Relaxed structures: In3PAsSb

In In3PAsSb, every In atom was replaced by Al or Ga. Each began in the structure of In3PAsSb, and the atoms and the lattice relaxed within its symmetry.

Ga3PAsSb (P3m1), held on the lattice of In3PAsSb, relaxed in PBE (VASP):
{"group": "P3m1", "cell": {"a": 4.426, "c": 10.876}, "sites": [["As", "1a", 0, 0, 0.9914], ["Ga", "1a", 0, 0, 0.2346], ["Ga", "1b", "1/3", "2/3", 0.9101], ["Ga", "1c", "2/3", "1/3", 0.6039], ["P", "1b", "1/3", "2/3", 0.6769], ["Sb", "1c", "2/3", "1/3", 0.3331]]}
